Crystal record: Mn2Ru2PdPt5Ni6 (Fmm2)

This crystal was modelled from MnFePt3Ni3 (Pmmm; itself made from Ni3Fe by substitution) by replacing 16.7% of the Pt by Pd in an ordered pattern, then replacing Fe by Ru.

We optimised the atoms and lattice with plane-wave r2SCAN in VASP, keeping the symmetry. For comparison we relaxed it with PBEsol (VASP) and the machine-learned potential PET-OMat-S.

Computing times, on virtual CPUs of a shared Intel Xeon server
Method | k-points | One run
r2SCAN (VASP) | 6×6×6 | 15 min on 16 CPUs
PBEsol (VASP) | 6×6×6 | 4.6 min on 16 CPUs
PET-OMat-S | n/a | under 1 s on 1 CPU
One run is the wall time to compute the 16-atom cell from scratch, at fixed geometry with those k-points, plus any analysis of its bands, orbitals and charges, which differs between methods.

r2SCAN tends to overstate a metal's moments. The formation energy's elemental references include antiferromagnetic fcc Mn. The spins were started parallel, and another order may lie lower.

The crystal is orthorhombic (Fmm2). Its primitive cell in POSCAR format:
Mn2Ru2PdPt5Ni6
1.0
-3.7444 3.7491 0
3.7444 3.7491 0
0 3.7491 -7.6674
Mn Ru Ni Pd Pt
2 2 6 1 5
Direct
0.0001 0.0001 0.0001
0.4998 0.4998 0.0001
0.2498 0.2498 0.5005
0.7497 0.7497 0.5005
0.8813 0.3813 0.7373
0.3813 0.8813 0.7373
0.2502 0.7502 0.4996
0.7502 0.2502 0.4996
0.1187 0.6187 0.2625
0.6187 0.1187 0.2625
0.3786 0.3786 0.7427
0.8792 0.8792 0.7415
0.0003 0.5004 0.9993
0.5004 0.0003 0.9993
0.6203 0.6203 0.2595
0.1212 0.1212 0.2576

Formation energy (eV/atom): r2SCAN gives −0.189, PBEsol gives −0.063, PET-OMat-S gives −0.087
Spin moment per atom (μB): r2SCAN gives 1.23, PBEsol gives 0.62
Volume per atom (Å³): r2SCAN gives 13.45, PBEsol gives 12.86, PET-OMat-S gives 13.42
Bulk modulus (GPa): PET-OMat-S gives 175

It has no band gap in r2SCAN.

At 0 K, PET-OMat-S finds no imaginary vibration in a supercell of 64 atoms.